Relaxed structures: YRuGa

In YRuGa, every Ga atom was replaced by Al, Si or Zn. Each began in the structure of YRuGa, and the atoms and the lattice relaxed within its symmetry.

YRuGa (P-6m2), relaxed in LDA (VASP):
{"group": "P-6m2", "cell": {"a": 4.283, "c": 3.478}, "sites": [["Ga", "1f", "2/3", "1/3", 0.5], ["Ru", "1d", "1/3", "2/3", 0.5], ["Y", "1a", 0, 0, 0]]}

YRuGa (P-6m2), relaxed in BEEF-vdW (VASP):
{"group": "P-6m2", "cell": {"a": 4.393, "c": 3.557}, "sites": [["Ga", "1f", "2/3", "1/3", 0.5], ["Ru", "1d", "1/3", "2/3", 0.5], ["Y", "1a", 0, 0, 0]]}

YRuGa (P-6m2), relaxed in r2SCAN+SOC (our DFT code):
{"group": "P-6m2", "cell": {"a": 4.33, "c": 3.602}, "sites": [["Ga", "1f", "2/3", "1/3", 0.5], ["Ru", "1d", "1/3", "2/3", 0.5], ["Y", "1a", 0, 0, 0]]}

YRuGa (P-6m2), relaxed in vdW-DF2 (SIESTA):
{"group": "P-6m2", "cell": {"a": 4.478, "c": 3.675}, "sites": [["Ga", "1f", "2/3", "1/3", 0.5], ["Ru", "1d", "1/3", "2/3", 0.5], ["Y", "1a", 0, 0, 0]]}

YRuAl (P-6m2), unstable to distortion according to a learned potential, relaxed in PBEsol (our DFT code):
{"group": "P-6m2", "cell": {"a": 4.326, "c": 3.543}, "sites": [["Al", "1f", "2/3", "1/3", 0.5], ["Ru", "1d", "1/3", "2/3", 0.5], ["Y", "1a", 0, 0, 0]]}

YRuAl (P-6m2), unstable to distortion according to a learned potential, relaxed in LDA (VASP):
{"group": "P-6m2", "cell": {"a": 4.291, "c": 3.513}, "sites": [["Al", "1f", "2/3", "1/3", 0.5], ["Ru", "1d", "1/3", "2/3", 0.5], ["Y", "1a", 0, 0, 0]]}

YRuAl (P-6m2), unstable to distortion according to a learned potential, relaxed in BEEF-vdW (VASP):
{"group": "P-6m2", "cell": {"a": 4.381, "c": 3.592}, "sites": [["Al", "1f", "2/3", "1/3", 0.5], ["Ru", "1d", "1/3", "2/3", 0.5], ["Y", "1a", 0, 0, 0]]}

YRuAl (P-6m2), unstable to distortion according to a learned potential, relaxed in r2SCAN+SOC (our DFT code):
{"group": "P-6m2", "cell": {"a": 4.339, "c": 3.629}, "sites": [["Al", "1f", "2/3", "1/3", 0.5], ["Ru", "1d", "1/3", "2/3", 0.5], ["Y", "1a", 0, 0, 0]]}

YRuAl (P-6m2), unstable to distortion according to a learned potential, relaxed in vdW-DF2 (SIESTA):
{"group": "P-6m2", "cell": {"a": 4.451, "c": 3.722}, "sites": [["Al", "1f", "2/3", "1/3", 0.5], ["Ru", "1d", "1/3", "2/3", 0.5], ["Y", "1a", 0, 0, 0]]}

YRuSi (P-6m2), unstable to distortion according to a learned potential, relaxed in PBEsol (our DFT code):
{"group": "P-6m2", "cell": {"a": 4.101, "c": 3.865}, "sites": [["Ru", "1d", "1/3", "2/3", 0.5], ["Si", "1f", "2/3", "1/3", 0.5], ["Y", "1a", 0, 0, 0]]}

YRuSi (P-6m2), unstable to distortion according to a learned potential, relaxed in LDA (VASP) (doubtful: it relaxed to a cell whose proportions differ from the given one's by over 8%):
{"group": "P-6m2", "cell": {"a": 4.085, "c": 3.808}, "sites": [["Ru", "1d", "1/3", "2/3", 0.5], ["Si", "1f", "2/3", "1/3", 0.5], ["Y", "1a", 0, 0, 0]]}

YRuSi (P-6m2), unstable to distortion according to a learned potential, relaxed in BEEF-vdW (VASP):
{"group": "P-6m2", "cell": {"a": 4.138, "c": 3.937}, "sites": [["Ru", "1d", "1/3", "2/3", 0.5], ["Si", "1f", "2/3", "1/3", 0.5], ["Y", "1a", 0, 0, 0]]}

YRuSi (P-6m2), unstable to distortion according to a learned potential, relaxed in r2SCAN+SOC (our DFT code):
{"group": "P-6m2", "cell": {"a": 4.059, "c": 4.122}, "sites": [["Ru", "1d", "1/3", "2/3", 0.5], ["Si", "1f", "2/3", "1/3", 0.5], ["Y", "1a", 0, 0, 0]]}

YRuSi (P-6m2), unstable to distortion according to a learned potential, relaxed in vdW-DF2 (SIESTA):
{"group": "P-6m2", "cell": {"a": 4.199, "c": 4.13}, "sites": [["Ru", "1d", "1/3", "2/3", 0.5], ["Si", "1f", "2/3", "1/3", 0.5], ["Y", "1a", 0, 0, 0]]}

YRuZn (P-6m2), relaxed in PBEsol (our DFT code):
{"group": "P-6m2", "cell": {"a": 4.302, "c": 3.475}, "sites": [["Ru", "1d", "1/3", "2/3", 0.5], ["Y", "1a", 0, 0, 0], ["Zn", "1f", "2/3", "1/3", 0.5]]}

YRuZn (P-6m2), relaxed in LDA (VASP):
{"group": "P-6m2", "cell": {"a": 4.266, "c": 3.436}, "sites": [["Ru", "1d", "1/3", "2/3", 0.5], ["Y", "1a", 0, 0, 0], ["Zn", "1f", "2/3", "1/3", 0.5]]}

YRuZn (P-6m2), relaxed in BEEF-vdW (VASP):
{"group": "P-6m2", "cell": {"a": 4.389, "c": 3.525}, "sites": [["Ru", "1d", "1/3", "2/3", 0.5], ["Y", "1a", 0, 0, 0], ["Zn", "1f", "2/3", "1/3", 0.5]]}

YRuZn (P-6m2), relaxed in r2SCAN+SOC (our DFT code):
{"group": "P-6m2", "cell": {"a": 4.316, "c": 3.556}, "sites": [["Ru", "1d", "1/3", "2/3", 0.5], ["Y", "1a", 0, 0, 0], ["Zn", "1f", "2/3", "1/3", 0.5]]}

YRuZn (P-6m2), relaxed in vdW-DF2 (SIESTA):
{"group": "P-6m2", "cell": {"a": 4.45, "c": 3.638}, "sites": [["Ru", "1d", "1/3", "2/3", 0.5], ["Y", "1a", 0, 0, 0], ["Zn", "1f", "2/3", "1/3", 0.5]]}

YRuAl (P-6m2), held on the lattice of YRuGa, relaxed in r2SCAN (our DFT code):
{"group": "P-6m2", "cell": {"a": 4.33, "c": 3.602}, "sites": [["Al", "1f", "2/3", "1/3", 0.5], ["Ru", "1d", "1/3", "2/3", 0.5], ["Y", "1a", 0, 0, 0]]}

YRuAl (P-6m2), held on the lattice of YRuGa, relaxed in PBEsol (our DFT code):
{"group": "P-6m2", "cell": {"a": 4.317, "c": 3.515}, "sites": [["Al", "1f", "2/3", "1/3", 0.5], ["Ru", "1d", "1/3", "2/3", 0.5], ["Y", "1a", 0, 0, 0]]}

YRuAl (P-6m2), held on the lattice of YRuGa, relaxed in LDA (VASP):
{"group": "P-6m2", "cell": {"a": 4.283, "c": 3.478}, "sites": [["Al", "1f", "2/3", "1/3", 0.5], ["Ru", "1d", "1/3", "2/3", 0.5], ["Y", "1a", 0, 0, 0]]}

YRuAl (P-6m2), held on the lattice of YRuGa, relaxed in BEEF-vdW (VASP):
{"group": "P-6m2", "cell": {"a": 4.393, "c": 3.557}, "sites": [["Al", "1f", "2/3", "1/3", 0.5], ["Ru", "1d", "1/3", "2/3", 0.5], ["Y", "1a", 0, 0, 0]]}

YRuAl (P-6m2), held on the lattice of YRuGa, relaxed in r2SCAN+SOC (our DFT code):
{"group": "P-6m2", "cell": {"a": 4.33, "c": 3.602}, "sites": [["Al", "1f", "2/3", "1/3", 0.5], ["Ru", "1d", "1/3", "2/3", 0.5], ["Y", "1a", 0, 0, 0]]}

YRuAl (P-6m2), held on the lattice of YRuGa, relaxed in vdW-DF2 (SIESTA):
{"group": "P-6m2", "cell": {"a": 4.478, "c": 3.675}, "sites": [["Al", "1f", "2/3", "1/3", 0.5], ["Ru", "1d", "1/3", "2/3", 0.5], ["Y", "1a", 0, 0, 0]]}
